Relaxed structures: Sn3GeO8

One point defect at a time was put into Sn3GeO8: O vacancy (site 2 of 3); Sn vacancy (site 1 of 2). The perfect cell has 36 atoms. Its lattice was held, and the atoms relaxed.

Sn3GeO8 (C222), relaxed in r2SCAN:
{"group": "C222", "cell": {"a": 5.549, "b": 9.908, "c": 5.562}, "sites": [["Ge", "2c", 0, 0.5, 0.5], ["O", "4g", 0, 0.2047, 0], ["O", "4h", 0, 0.3068, 0.5], ["O", "8l", 0.2418, 0.4608, 0.2611], ["Sn", "2a", 0, 0, 0], ["Sn", "4k", 0.25, 0.25, 0.2561]]}

A neutral O vacancy (site 2 of 3) in Sn3GeO8 (C222), 36-atom cell, relaxed in r2SCAN:
35
Lattice="-5.5493 0 5.5624 2.7747 -4.9541 5.5624 2.7747 4.9541 5.5624" pbc="T T T"
O 1.477 -0.384 4.089
Sn 1.377 -2.485 4.163
O -1.455 0.361 4.173
Sn 0.006 0.024 5.581
O 0.028 2.039 5.554
O 0.131 -1.978 5.681
O -4.137 0.39 6.893
Sn -1.319 -2.473 7.034
O 1.459 0.412 6.984
Sn 1.401 2.499 6.998
O 1.363 4.593 7.041
O -1.362 -0.363 7.193
Ge -2.967 -0.096 8.148
O -2.869 -1.958 8.262
O 2.768 -1.971 8.33
Ge 2.748 -0.012 8.338
O -0.051 3.028 8.28
O -0.047 -3.079 8.443
O -2.759 1.736 8.403
O 2.721 1.926 8.41
O 1.42 -0.407 9.614
O -1.394 4.499 9.621
Sn 1.385 -2.482 9.735
O 4.067 0.388 9.694
Sn -1.333 2.394 9.744
Sn -0.074 0.134 11.039
O -2.707 -2.928 11.06
Sn 5.512 -0.014 11.059
O 0.179 2.243 11.112
O -2.761 2.919 11.145
O 0.045 -1.962 11.185
Sn -1.359 -2.444 12.547
O 1.429 0.408 12.528
O -1.442 -0.366 12.63
Ge 2.723 -0.034 13.893

A neutral O vacancy (site 2 of 3) in Sn3GeO8 (C222), 36-atom cell, relaxed in PBEsol:
35
Lattice="-5.5696 0 5.5825 2.7848 -4.9773 5.5825 2.7848 4.9773 5.5825" pbc="T T T"
O 1.49 -0.395 4.112
Sn 1.381 -2.496 4.176
O -1.457 0.373 4.187
Sn 0.009 0.026 5.599
O 0.033 2.048 5.568
O 0.134 -1.982 5.703
O -4.154 0.402 6.917
O 1.462 0.425 7.007
Sn 1.406 2.514 7.024
Sn -1.323 -2.48 7.06
O 1.373 4.61 7.069
O -1.361 -0.372 7.224
Ge -2.979 -0.097 8.178
O -2.896 -1.966 8.273
O -0.053 3.05 8.306
O 2.774 -1.967 8.357
Ge 2.753 -0.01 8.366
O -2.772 1.742 8.437
O 2.723 1.928 8.446
O -0.054 -3.094 8.481
O 1.409 -0.415 9.644
O 4.081 0.396 9.727
O -1.396 4.512 9.662
Sn 1.39 -2.493 9.77
Sn -1.341 2.414 9.776
O -2.714 -2.947 11.092
Sn 5.53 -0.013 11.099
Sn -0.054 0.125 11.1
O 0.184 2.217 11.142
O 0.051 -1.97 11.232
O -2.768 2.938 11.191
Sn -1.368 -2.457 12.591
O 1.441 0.417 12.58
O -1.452 -0.372 12.662
Ge 2.738 -0.031 13.946

A neutral Sn vacancy (site 1 of 2) in Sn3GeO8 (C222), 36-atom cell, spin-polarized, relaxed in r2SCAN:
35
Lattice="-5.5493 0 5.5624 2.7747 -4.9541 5.5624 2.7747 4.9541 5.5624" pbc="T T T"
O 1.499 0.121 4.045
O -1.396 0.345 4.086
O 0.015 -2.099 5.546
Sn 0.043 -0.121 5.482
Sn 2.722 -4.859 5.569
O -0.05 1.95 5.636
O 2.805 2.98 5.635
O 1.454 0.325 6.928
Sn -1.339 -2.517 6.972
O -1.44 -0.367 7.029
Sn 1.391 2.458 7.005
O 1.274 4.567 6.969
O -4.164 0.38 7.125
O 2.644 -1.96 8.25
O -2.66 2.011 8.23
O -2.653 -1.743 8.342
Ge 2.704 -0.041 8.304
Ge -2.71 0.114 8.319
Ge -0.006 4.943 8.344
O -0.012 -3.076 8.387
O 2.785 1.808 8.358
O 0.044 3.048 8.411
O 4.037 -0.156 9.647
Sn 1.399 -2.511 9.736
O 1.434 -0.395 9.687
O -1.464 0.452 9.72
Sn -1.402 2.538 9.745
O -1.363 4.606 9.691
O -2.746 -2.897 11.08
O -0.024 -2.011 11.099
Sn -0.009 0.005 11.141
O -0.012 2.031 11.163
Sn -1.424 -2.476 12.533
O -1.405 -0.386 12.644
O 1.417 0.363 12.592

A neutral Sn vacancy (site 1 of 2) in Sn3GeO8 (C222), 36-atom cell, spin-polarized, relaxed in PBEsol:
35
Lattice="-5.5696 0 5.5825 2.7848 -4.9773 5.5825 2.7848 4.9773 5.5825" pbc="T T T"
O 1.462 0.147 4.013
O -1.411 0.345 4.104
Sn 2.688 -4.879 5.54
Sn 0.078 -0.136 5.474
O 0.013 -2.115 5.612
O 2.815 3.006 5.647
O -0.032 1.943 5.655
Sn -1.373 -2.475 7.039
O -1.446 -0.326 7.035
O 1.472 0.314 6.955
Sn 1.414 2.46 7.035
O 1.281 4.586 6.992
O -4.194 0.376 7.114
O 2.651 -1.965 8.262
O -2.669 1.986 8.264
O -0.01 -3.081 8.43
O -2.689 -1.767 8.42
Ge 2.74 -0.023 8.352
Ge -2.729 0.07 8.378
O 2.76 1.81 8.415
O 0.028 3.076 8.42
O 1.452 -0.417 9.735
O 4.064 -0.197 9.652
O -1.368 4.627 9.723
Sn 1.42 -2.533 9.777
O -1.442 0.455 9.76
Sn -1.406 2.544 9.777
O -2.768 -2.894 11.116
O -0.015 -2.017 11.147
Sn 0.014 0.015 11.185
O -0.003 2.05 11.201
Sn -1.415 -2.5 12.586
O -1.396 -0.398 12.682
O 1.416 0.403 12.651
Ge 2.775 0 13.951
